Relaxed structures from a DFT study of H on P's site in InP (F-43m)

They can include metastable forms and reference structures, such as a clean host or a free molecule. Learned potentials proposed many of the starting structures, and made any amorphous part.

A periodic cell (HIn27P26, charge +2), relaxed in DD-RSH-CAM:
54
Lattice="-8.8286 0 8.8286 0 8.8286 8.8286 -8.8286 8.8286 0" pbc="T T T"
In -5.899 2.947 2.951
In -2.953 5.898 2.957
In -0.298 3.246 3.244
In -5.581 8.529 3.272
P -4.425 4.418 4.415
P -7.402 7.324 4.456
P -10.339 10.271 4.46
In -2.986 2.978 5.934
In -5.87 5.861 5.933
In -0.028 5.934 5.933
In -2.909 8.815 5.934
In -8.814 8.854 5.939
In -5.907 11.762 5.941
P -7.424 4.412 7.339
P -10.316 7.36 7.343
P -13.264 10.249 7.346
P -4.424 7.369 7.379
P -7.362 10.307 7.399
P -10.304 13.249 7.383
In -8.768 0.087 8.741
In -5.967 2.889 8.72
In -8.827 5.934 8.82
In -2.953 5.898 8.838
In -11.738 8.853 8.825
In -2.99 11.765 8.817
In -5.914 14.682 8.819
In -5.892 8.834 8.852
In -8.839 11.782 8.851
H -16.187 10.323 9.45
P -10.334 4.437 10.253
P -13.242 7.345 10.251
P -7.373 7.368 10.306
P -10.301 10.301 10.311
P -4.43 10.316 10.305
P -13.329 13.171 10.266
P -7.358 13.24 10.308
P -10.235 16.267 10.274
In -5.897 5.893 11.732
In -2.953 8.843 11.731
In -11.782 11.783 11.733
In -8.839 14.721 11.729
In -8.83 8.842 11.778
P -10.304 7.365 13.243
P -7.367 10.308 13.241
P -10.333 13.273 13.192
P -13.228 16.169 13.187
P -13.208 10.346 13.297
P -16.153 13.279 13.295
In -5.872 8.812 14.638
In -8.865 11.803 14.643
In -11.778 14.73 14.688
P -10.295 10.36 16.178
P -13.24 13.263 16.171
P -16.142 16.21 16.18
